Relaxed structures: Mg2Pd4AuBi

Films of Mg2Pd4AuBi with (11-20) faces were cut to different thicknesses. Each has the bulk's composition, and bare surfaces. Indices refer to the conventional cell of the ordered crystal (R-3m). The in-plane lattice was held at the bulk's, and all atoms relaxed.

The (11-20) surface of Mg2Pd4AuBi (R-3m), 4.5 Å film, relaxed in r2SCAN:
16
Lattice="8.0439 0.0054 0 -2.5815 7.4506 0 0 0 15.2636" pbc="T T F"
Bi 4.022 0.003 6.137
Mg 1.124 1.915 6.42
Mg 4.338 5.541 6.42
Au -1.291 3.725 6.51
Pd 6.612 0.947 6.598
Pd -1.149 6.508 6.598
Pd 4.13 2.775 6.872
Pd 1.333 4.681 6.872
Pd 2.624 0.955 8.391
Pd 2.839 6.501 8.391
Pd 0.141 2.783 8.666
Pd 5.321 4.673 8.666
Au 0 0 8.754
Mg 5.629 1.815 8.843
Mg -0.166 5.641 8.843
Bi 2.731 3.728 9.127

The (11-20) surface of Mg2Pd4AuBi (R-3m), 4.5 Å film, relaxed in PBEsol:
16
Lattice="7.9849 0.0006 0 -2.5669 7.4086 0 0 0 15.2636" pbc="T T F"
Bi 3.992 0 6.16
Mg 1.121 1.909 6.371
Mg 4.297 5.5 6.371
Au -1.283 3.704 6.507
Pd 6.548 0.96 6.637
Pd -1.13 6.449 6.637
Pd 4.125 2.734 6.875
Pd 1.293 4.675 6.875
Pd 2.577 0.97 8.388
Pd 2.841 6.439 8.388
Pd 0.153 2.745 8.626
Pd 5.265 4.664 8.626
Au 0 0 8.756
Mg 5.581 1.796 8.893
Mg -0.163 5.614 8.893
Bi 2.709 3.705 9.104

The (11-20) surface of Mg2Pd4AuBi (R-3m), 6.8 Å film, relaxed in r2SCAN:
24
Lattice="8.0439 0.0054 0 -2.5815 7.4506 0 0 0 17.5271" pbc="T T F"
Bi 4.022 0.003 6.116
Au -1.291 3.725 6.474
Pd 6.638 0.922 6.617
Mg 1.195 1.831 6.579
Mg 4.268 5.625 6.579
Pd -1.176 6.533 6.617
Pd 4.161 2.729 6.686
Pd 1.301 4.727 6.686
Au 0 0 8.764
Pd 2.829 0.872 8.764
Mg 5.515 1.842 8.764
Pd 0.007 2.828 8.764
Bi 2.731 3.728 8.764
Pd 5.456 4.628 8.764
Mg -0.052 5.614 8.764
Pd 2.634 6.584 8.764
Pd 4.161 2.729 10.841
Pd 1.301 4.727 10.841
Pd 6.638 0.922 10.91
Mg 1.195 1.831 10.948
Mg 4.268 5.625 10.948
Pd -1.176 6.533 10.91
Au -1.291 3.725 11.053
Bi 4.022 0.003 11.411

The (11-20) surface of Mg2Pd4AuBi (R-3m), 6.8 Å film, relaxed in PBEsol:
24
Lattice="7.9849 0.0006 0 -2.5669 7.4086 0 0 0 17.5271" pbc="T T F"
Bi 3.992 0 6.185
Mg 1.183 1.841 6.539
Au -1.283 3.704 6.508
Mg 4.235 5.568 6.539
Pd 6.588 0.917 6.641
Pd -1.17 6.493 6.641
Pd 4.119 2.718 6.678
Pd 1.299 4.692 6.678
Au 0 0 8.764
Pd 2.779 0.86 8.764
Mg 5.465 1.861 8.764
Pd 0.025 2.786 8.764
Bi 2.709 3.705 8.764
Pd 5.393 4.623 8.764
Mg -0.047 5.548 8.764
Pd 2.639 6.549 8.764
Pd 4.119 2.718 10.849
Pd 1.299 4.692 10.849
Pd 6.588 0.917 10.886
Pd -1.17 6.493 10.886
Mg 1.183 1.841 10.988
Au -1.283 3.704 11.019
Mg 4.235 5.568 10.988
Bi 3.992 0 11.342

The (11-20) surface of Mg2Pd4AuBi (R-3m), 9.1 Å film, relaxed in r2SCAN:
32
Lattice="8.0439 0.0054 0 -2.5815 7.4506 0 0 0 19.7907" pbc="T T F"
Bi 4.022 0.003 6.062
Au -1.291 3.725 6.424
Mg 1.132 1.822 6.525
Mg 4.331 5.634 6.525
Pd 6.607 0.947 6.637
Pd -1.145 6.509 6.637
Pd 4.209 2.716 6.763
Pd 1.253 4.74 6.763
Pd 2.783 0.86 8.543
Pd 2.679 6.596 8.543
Pd 0.016 2.823 8.726
Pd 5.447 4.633 8.726
Au 0 0 8.78
Bi 2.731 3.728 8.802
Mg 5.553 1.903 8.897
Mg -0.09 5.553 8.897
Mg 1.2 1.828 10.893
Mg 4.262 5.628 10.893
Bi 4.022 0.003 10.989
Au -1.291 3.725 11.01
Pd 6.738 0.908 11.065
Pd -1.275 6.548 11.065
Pd 3.97 2.871 11.248
Pd 1.492 4.585 11.248
Pd 2.544 1.015 13.028
Pd 2.919 6.441 13.028
Pd 0.146 2.784 13.154
Pd 5.316 4.672 13.154
Mg 5.622 1.908 13.266
Mg -0.159 5.548 13.266
Au 0 0 13.367
Bi 2.731 3.728 13.729

The (11-20) surface of Mg2Pd4AuBi (R-3m), 9.1 Å film, relaxed in PBEsol:
32
Lattice="7.9849 0.0006 0 -2.5669 7.4086 0 0 0 19.7907" pbc="T T F"
Bi 3.992 0 6.102
Au -1.283 3.704 6.445
Mg 1.133 1.828 6.496
Mg 4.285 5.582 6.496
Pd 6.556 0.948 6.68
Pd -1.138 6.461 6.68
Pd 4.169 2.696 6.771
Pd 1.249 4.714 6.771
Pd 2.739 0.857 8.554
Pd 2.679 6.553 8.554
Pd 0.023 2.791 8.709
Pd 5.395 4.619 8.709
Au 0 0 8.81
Bi 2.709 3.705 8.818
Mg 5.498 1.903 8.918
Mg -0.08 5.506 8.918
Mg 1.203 1.802 10.873
Mg 4.215 5.607 10.873
Bi 3.992 0 10.973
Au -1.283 3.704 10.981
Pd 6.679 0.914 11.081
Pd -1.261 6.495 11.081
Pd 3.962 2.848 11.237
Pd 1.456 4.561 11.237
Pd 2.532 1.009 13.019
Pd 2.886 6.4 13.019
Pd 0.145 2.757 13.111
Pd 5.273 4.652 13.111
Au 0 0 13.346
Mg 5.569 1.877 13.295
Mg -0.151 5.532 13.295
Bi 2.709 3.705 13.689

The (11-20) surface of Mg2Pd4AuBi (R-3m), 11.3 Å film, relaxed in r2SCAN:
40
Lattice="8.0439 0.0054 0 -2.5815 7.4506 0 0 0 22.0542" pbc="T T F"
Bi 4.022 0.003 5.999
Mg 1.111 1.828 6.532
Au -1.291 3.725 6.504
Mg 4.352 5.628 6.532
Pd 6.594 0.94 6.617
Pd -1.132 6.516 6.617
Pd 4.213 2.707 6.721
Pd 1.249 4.749 6.721
Pd 2.774 0.866 8.529
Pd 2.688 6.59 8.529
Au 0 0 8.745
Mg 5.56 1.883 8.845
Pd 0.067 2.806 8.786
Bi 2.731 3.728 8.754
Pd 5.395 4.65 8.786
Mg -0.098 5.573 8.845
Bi 4.022 0.003 11.027
Pd 6.781 0.927 11.027
Mg 1.282 1.757 11.027
Pd 4.097 2.861 11.027
Au -1.291 3.725 11.027
Pd 1.365 4.595 11.027
Mg 4.181 5.699 11.027
Pd -1.318 6.529 11.027
Mg 5.56 1.883 13.21
Mg -0.098 5.573 13.21
Au 0 0 13.309
Pd 0.067 2.806 13.268
Bi 2.731 3.728 13.3
Pd 5.395 4.65 13.268
Pd 2.774 0.866 13.525
Pd 2.688 6.59 13.525
Pd 4.213 2.707 15.333
Pd 1.249 4.749 15.333
Pd 6.594 0.94 15.437
Pd -1.132 6.516 15.437
Mg 1.111 1.828 15.522
Mg 4.352 5.628 15.522
Au -1.291 3.725 15.55
Bi 4.022 0.003 16.056

The (11-20) surface of Mg2Pd4AuBi (R-3m), 11.3 Å film, relaxed in PBEsol:
40
Lattice="7.9849 0.0006 0 -2.5669 7.4086 0 0 0 22.0542" pbc="T T F"
Bi 3.992 0 6.066
Mg 1.117 1.84 6.515
Au -1.283 3.704 6.542
Mg 4.301 5.569 6.515
Pd 6.547 0.937 6.66
Pd 4.173 2.684 6.725
Pd 1.245 4.725 6.725
Pd -1.129 6.472 6.66
Pd 2.732 0.858 8.564
Pd 2.686 6.551 8.564
Au 0 0 8.768
Pd 0.067 2.776 8.795
Bi 2.709 3.705 8.758
Pd 5.351 4.633 8.795
Mg 5.504 1.887 8.862
Mg -0.086 5.522 8.862
Bi 3.992 0 11.027
Pd 6.721 0.923 11.027
Mg 1.276 1.748 11.027
Pd 4.056 2.849 11.027
Au -1.283 3.704 11.027
Pd 1.362 4.56 11.027
Mg 4.142 5.661 11.027
Pd -1.303 6.487 11.027
Mg 5.504 1.887 13.192
Mg -0.086 5.522 13.192
Au 0 0 13.287
Pd 0.067 2.776 13.259
Bi 2.709 3.705 13.297
Pd 5.351 4.633 13.259
Pd 2.732 0.858 13.491
Pd 2.686 6.551 13.491
Pd 4.173 2.684 15.33
Pd 1.245 4.725 15.33
Pd 6.547 0.937 15.395
Pd -1.129 6.472 15.395
Mg 1.117 1.84 15.539
Au -1.283 3.704 15.513
Mg 4.301 5.569 15.539
Bi 3.992 0 15.988
